IBr3Cl4 (Pm)

This crystal was modelled from ICl (P1) by replacing 75% of the I by Br in an ordered pattern.

Method
Structure relaxed by rVV10 in our DFT code. Relaxed separately: the hybrid HSE06+D3(BJ) (our DFT code).

Computing times, on virtual CPUs of a shared AMD EPYC server
Method | k-points | One run
rVV10 (our DFT code) | 4×4×4 | 33 s on 1 CPU
r2SCAN+D3(BJ) (VASP) | 4×4×4 | not given
MVS (VASP) | 4×4×4 | not given
HSE06+D3(BJ) (our DFT code) | 3×3×3 | 71 s on 1 CPU
One run is the wall time to compute the 8-atom cell from scratch, at fixed geometry with those k-points, plus any analysis of its bands, orbitals and charges, which differs between methods. Semilocal runs correct the energies, forces and stresses of HSE06+D3(BJ) (our DFT code) for a coarse k-mesh, and a single run's time leaves them out.

Spin-orbit coupling is left out of the properties listed below, though the crystal holds I. The formation energy's elemental references include the Br2 molecule and the I2 molecule. HSE06+D3(BJ) (our DFT code): In tests on layered crystals, this functional made a layer's own lattice about 1% too small, and put the layers about 3% too close. The HSE06+D3(BJ) k-mesh is coarse, which can put its gap about 0.05 eV off. The geometry comes from the rVV10 functional, which tends to make lattice constants too large, by up to about 3%.

Properties
Property | Method and value
Band gap (eV) | rVV10 gives 1.48, HSE06+D3(BJ) gives 3.18
Formation energy (eV/atom) | rVV10 gives −0.366, HSE06+D3(BJ) gives −0.263
Volume per atom (Å³) | rVV10 gives 32.63, HSE06+D3(BJ) gives 33.77
Bulk modulus (GPa) | rVV10 gives 13, HSE06+D3(BJ) gives 8

In rVV10 the gap is indirect; the valence edge is mainly I p and Cl p; the conduction edge is mainly Cl p and Br p.

Stability
At 0 K, rVV10 finds no imaginary vibration at the zone centre. Its rVV10 energy of mixing from ICl and BrCl in the Cm structure is +5 meV/atom.

Structure
data_IBr3Cl4
_symmetry_space_group_name_H-M 'Pm'
_symmetry_Int_Tables_number 6
_cell_length_a 6.069
_cell_length_b 6.953
_cell_length_c 6.188
_cell_angle_alpha 90
_cell_angle_beta 91.7
_cell_angle_gamma 90
loop_
_atom_site_label
_atom_site_fract_x
_atom_site_fract_y
_atom_site_fract_z
Cl1 0.4023 0 0.2655
Cl2 0.8796 0.5 0.7533
Cl3 0.6266 0 0.8244
Cl4 0.1518 0.5 0.31
Br1 0.9731 0 0.0114
Br2 0.4885 0.5 0.4796
I1 0.2054 0 0.6079
Br3 0.7067 0.5 0.0802